Relaxed structures: Ag2In2SiSe6

In Ag2In2SiSe6, one In atom in 8 (site 1 of 2) was replaced by Ti, Ga or Pb. All runs used one cell of 44 atoms, in which the atoms and the lattice relaxed.

Ag2In2SiSe6 (Cc), relaxed in r2SCAN:
{"group": "Cc", "cell": {"a": 12.809, "b": 7.534, "c": 12.754, "beta": 109.31}, "sites": [["Ag", "4a", 0.199, 0.2962, 0.6601], ["Ag", "4a", 0.4994, 0.4077, 0.5022], ["In", "4a", 0.0163, 0.406, 0.3077], ["In", "4a", 0.3378, 0.0602, 0.0065], ["Se", "4a", 0.009, 0.2606, 0.4919], ["Se", "4a", 0.1976, 0.0093, 0.8044], ["Se", "4a", 0.1986, 0.2612, 0.063], ["Se", "4a", 0.2232, 0.4763, 0.3295], ["Se", "4a", 0.3904, 0.235, 0.6207], ["Se", "4a", 0.4571, 0.2446, 0.2983], ["Si", "4a", 0.2706, 0.2318, 0.2499]]}

Ti substituting for In (site 1 of 2) in Ag2In2SiSe6 (Cc), 1 in 8, spin-polarized, relaxed in r2SCAN:
44
Lattice="-0.0554 -7.507 0.0103 -2.0814 3.7543 -12.062 12.7157 0.0939 -0.038" pbc="T T T"
In 2.161 -3.275 -11.987
Ag -2.121 -3.065 -12.006
In 8.569 0.562 -12.009
Se 6.557 2.082 -11.344
Se 0.168 -1.76 -11.249
Se 8.673 -1.664 -10.627
Se 2.437 2.053 -10.588
Ag 6.041 -1.932 -10.157
Ag -0.146 1.548 -10.04
Si 6.611 1.917 -9.086
Si 0.268 -2.109 -9.014
Se -1.048 -3.839 -8.395
In 9.546 -0.658 -8.374
Se 5.217 0.239 -8.401
Se 8.766 1.875 -8.421
Ti 3.247 -4.689 -8.326
Se 2.422 -2.285 -8.346
Se 5.58 -3.727 -8.23
Se -0.608 -0.228 -8.047
Se 8.552 -1.708 -6.191
Se 2.301 1.918 -6.194
Ag 8.426 -4.354 -5.981
In 0.001 -4.225 -5.996
Ag 2.068 -0.714 -5.997
In 6.311 -0.324 -6.022
Se 10.714 -5.645 -5.283
Se 4.381 -1.928 -5.296
Se 6.512 -5.649 -4.595
Se 0.177 -2.016 -4.591
Ag 10.274 -1.437 -4.174
Ag 3.882 -5.295 -4.11
Si 10.844 -5.407 -3.034
Si 4.502 -1.7 -3.045
Se 6.686 -1.778 -2.469
Se 0.301 -5.593 -2.388
Se 9.692 -3.587 -2.375
Se 3.327 0.095 -2.366
In 7.396 0.772 -2.368
In 1.008 -3.038 -2.322
Se 3.568 -3.556 -2.102
Se 9.952 0.252 -2.102
Se 6.453 -5.623 -0.164
Se 0.204 -1.968 -0.063
Ag 6.354 -2.968 -0.019

Ti substituting for In (site 1 of 2) in Ag2In2SiSe6 (Cc), 1 in 8, spin-polarized, relaxed in PBEsol:
44
Lattice="-0.0674 -7.3677 0.0074 -2.007 3.6764 -11.8695 12.5368 0.1137 -0.0782" pbc="T T T"
Ag -2.062 -2.959 -11.854
In 2.144 -3.203 -11.814
In 8.482 0.591 -11.837
Se 6.465 2.134 -11.237
Se 0.162 -1.654 -11.109
Se 8.549 -1.665 -10.507
Se 2.42 1.964 -10.438
Ag 5.971 -1.858 -9.97
Ag -0.106 1.521 -9.816
Si 6.551 1.914 -8.983
Si 0.298 -2.077 -8.886
Se 8.723 1.834 -8.361
Se -1.082 -3.774 -8.296
Se 2.471 -2.31 -8.263
In 9.478 -0.714 -8.251
Se 5.08 0.279 -8.32
Ti 3.28 -4.683 -8.217
Se 5.535 -3.609 -8.052
Se -0.516 -0.208 -7.84
Se 8.46 -1.714 -6.06
Se 2.322 1.843 -6.095
Ag 8.325 -4.317 -5.97
Ag 2.043 -0.745 -5.969
In 0 -4.17 -5.904
In 6.217 -0.317 -5.942
Se 10.545 -5.604 -5.271
Se 4.292 -1.954 -5.279
Se 6.408 -5.472 -4.572
Se 0.16 -1.932 -4.549
Ag 10.138 -1.409 -4.07
Ag 3.835 -5.213 -4.024
Si 10.701 -5.298 -3.03
Si 4.446 -1.677 -3.031
Se 6.647 -1.733 -2.51
Se 0.349 -5.486 -2.388
Se 9.501 -3.497 -2.39
Se 3.22 0.098 -2.375
In 7.26 -6.544 -2.338
In 1.019 -2.921 -2.278
Se 3.557 -3.523 -2.03
Se 9.861 0.24 -2.022
Se 6.357 -5.453 -0.141
Ag 6.26 -2.839 -0.1
Se 0.222 -1.877 -0.004

Ga substituting for In (site 1 of 2) in Ag2In2SiSe6 (Cc), 1 in 8, relaxed in r2SCAN:
44
Lattice="-0.0156 -7.5294 -0.0054 -2.155 3.7517 -11.9945 12.7382 0.0265 0.0157" pbc="T T T"
Ag 10.57 -3.063 -11.967
In 2.133 -3.313 -11.883
In 8.487 0.46 -11.898
Ag 4.16 0.709 -11.922
Se 0.113 -1.783 -11.241
Se 6.465 1.98 -11.233
Se 8.683 -1.763 -10.527
Se 2.354 2.053 -10.398
Ag 6.08 -2.286 -10.059
Ag -0.276 1.581 -10.023
Si 0.209 -2.05 -9.001
Si 6.533 1.718 -8.987
Se -1.033 -3.814 -8.354
Se 2.398 -2.066 -8.387
Se 5.419 -0.128 -8.352
Se 8.712 1.856 -8.378
Ga 3.089 -4.421 -8.328
In 9.496 -0.686 -8.277
Se 5.484 -3.996 -8.058
Se -0.676 -0.187 -8.026
Se 2.286 -5.511 -6.273
Se 8.622 -1.797 -6.073
In 0.017 -4.205 -5.965
Ag 2.111 -0.629 -6
Ag 8.449 -4.447 -5.936
In 6.373 -0.445 -5.918
Se 10.755 -5.714 -5.245
Se 4.358 -1.955 -5.232
Se 6.54 -5.748 -4.554
Se 0.229 -1.991 -4.573
Ag 3.906 -5.27 -4.156
Ag 10.36 -1.52 -4.063
Si 10.877 -5.49 -2.997
Si 4.504 -1.741 -2.985
Se 0.324 -5.607 -2.439
Se 6.683 -1.83 -2.392
Se 9.712 -3.676 -2.341
In 1.025 -3.052 -2.31
Se 3.352 0.073 -2.314
In 7.389 0.724 -2.302
Se 3.576 -3.604 -2.054
Se 9.948 0.199 -2.034
Se 6.522 -5.698 -0.09
Se 0.163 -1.969 -0.084

Ga substituting for In (site 1 of 2) in Ag2In2SiSe6 (Cc), 1 in 8, relaxed in PBEsol:
44
Lattice="-0.0106 -7.4092 -0.0076 -2.0908 3.6894 -11.7777 12.5781 0.018 -0.0266" pbc="T T T"
Ag 4.136 0.737 -11.791
In 2.13 -3.24 -11.673
In 8.407 0.465 -11.704
Se 0.099 -1.696 -11.095
Se 6.379 2.007 -11.107
Se 8.591 -1.795 -10.397
Se 2.341 1.968 -10.246
Ag 6.044 -2.257 -9.848
Ag -0.229 1.567 -9.772
Si 0.238 -2.008 -8.861
Si 6.488 1.689 -8.87
Se 2.447 -2.028 -8.312
Se 5.337 -0.147 -8.26
Se 8.687 1.816 -8.324
Ga 3.099 -4.394 -8.175
Se -1.038 -3.758 -8.228
In 9.427 -0.736 -8.148
Se 5.485 -3.926 -7.864
Se -0.603 -0.166 -7.806
Se 2.301 -5.461 -6.105
Ag 2.085 -0.655 -5.973
Ag 8.359 -4.421 -5.93
Se 8.553 -1.818 -5.933
In 0.025 -4.158 -5.841
In 6.3 -0.468 -5.828
Se 10.593 -5.693 -5.237
Se 4.268 -1.985 -5.209
Se 6.457 -5.614 -4.531
Se 0.222 -1.906 -4.514
Ag 3.883 -5.234 -4.001
Ag 10.255 -1.523 -3.943
Si 10.756 -5.42 -2.995
Si 4.46 -1.727 -2.969
Se 0.382 -5.513 -2.459
Se 9.544 -3.624 -2.357
Se 6.657 -1.802 -2.436
In 7.317 -6.649 -2.287
In 1.048 -2.952 -2.257
Se 3.259 0.069 -2.315
Se 3.58 -3.569 -1.954
Se 9.866 0.169 -1.951
Ag 12.557 -6.676 -0.079
Se 6.459 -5.564 -0.064
Se 0.183 -1.894 -0.024

Pb substituting for In (site 1 of 2) in Ag2In2SiSe6 (Cc), 1 in 8, spin-polarized, relaxed in r2SCAN:
44
Lattice="-0.0044 -7.5245 0.0047 -2.1631 3.7685 -12.1215 12.8445 0.0076 -0.001" pbc="T T T"
In 2.122 -3.306 -12.088
Ag 10.653 -3.032 -12.068
In 8.562 0.476 -12.041
Se 0.119 -1.807 -11.328
Se 6.547 1.996 -11.34
Se 2.259 1.919 -10.9
Se 8.74 -1.745 -10.655
Ag -0.283 1.42 -10.258
Ag 6.101 -2.194 -10.198
Si 0.3 -2.03 -9.072
Si 6.746 1.818 -9.085
Se 2.475 -1.894 -8.5
Se 8.94 1.856 -8.542
Se -0.796 -3.895 -8.424
In 9.587 -0.706 -8.401
Se 5.518 0.034 -8.415
Pb 3.188 -4.663 -8.345
Se 5.902 -3.834 -8.102
Se -0.697 -0.198 -8.141
Se 8.704 -1.749 -6.16
Ag 8.475 -4.404 -6.115
Ag 2.073 -0.752 -6.05
In 6.428 -0.421 -5.974
Se 2.181 -5.65 -5.862
In -0.025 -4.232 -5.928
Se 10.755 -5.686 -5.267
Se 4.416 -1.959 -5.298
Se 6.647 -5.729 -4.585
Se 0.168 -1.993 -4.583
Ag 4.065 -5.288 -4.051
Ag 10.402 -1.511 -4.106
Si 10.923 -5.484 -3.015
Si 4.524 -1.719 -3.046
Se 6.718 -1.825 -2.476
Se 0.261 -5.595 -2.409
Se 3.355 0.102 -2.409
Se 9.765 -3.668 -2.346
In 0.999 -3.047 -2.334
In 7.447 0.72 -2.329
Se 3.566 -3.545 -2.071
Se 10 0.191 -2.06
Se 6.552 -5.722 -0.109
Se 0.131 -1.95 -0.112
Ag 6.445 -3.055 -0.025

Pb substituting for In (site 1 of 2) in Ag2In2SiSe6 (Cc), 1 in 8, spin-polarized, relaxed in PBEsol:
44
Lattice="-0.0152 -7.4185 0.0066 -2.072 3.7154 -11.8652 12.6577 0.026 -0.0584" pbc="T T T"
In 2.124 -3.24 -11.821
In 8.48 0.509 -11.806
Se 0.115 -1.701 -11.165
Se 6.432 2.032 -11.189
Se 2.228 1.849 -10.704
Se 8.656 -1.757 -10.501
Ag 6.096 -2.13 -9.883
Ag -0.246 1.508 -9.914
Si 0.343 -1.973 -8.919
Si 6.714 1.805 -8.949
Se 8.933 1.812 -8.509
Se 2.534 -1.912 -8.399
Se -0.883 -3.778 -8.295
Se 5.436 0.039 -8.295
Pb 3.265 -4.681 -8.187
In 9.547 -0.755 -8.248
Se -0.581 -0.156 -7.884
Se 5.968 -3.769 -7.82
Ag 8.304 -4.323 -6.168
Se 8.643 -1.728 -5.99
Ag 2.069 -0.771 -6.005
Se 2.153 -5.607 -5.753
In -0.048 -4.187 -5.824
In 6.355 -0.415 -5.848
Se 10.504 -5.607 -5.281
Se 4.336 -1.981 -5.264
Se 6.54 -5.584 -4.521
Se 0.171 -1.922 -4.528
Ag 3.999 -5.227 -3.954
Ag 10.3 -1.511 -3.947
Si 10.754 -5.394 -3.031
Si 4.47 -1.703 -3.014
Se 0.304 -5.525 -2.454
Se 6.679 -1.793 -2.493
Se 9.56 -3.598 -2.359
Se 3.262 0.105 -2.401
In 7.35 -6.658 -2.264
In 1.013 -2.97 -2.283
Se 3.561 -3.525 -1.983
Se 9.91 0.197 -1.977
Ag 12.613 -6.658 -0.096
Ag 6.31 -2.999 -0.098
Se 0.145 -1.886 -0.056
Se 6.474 -5.61 -0.03
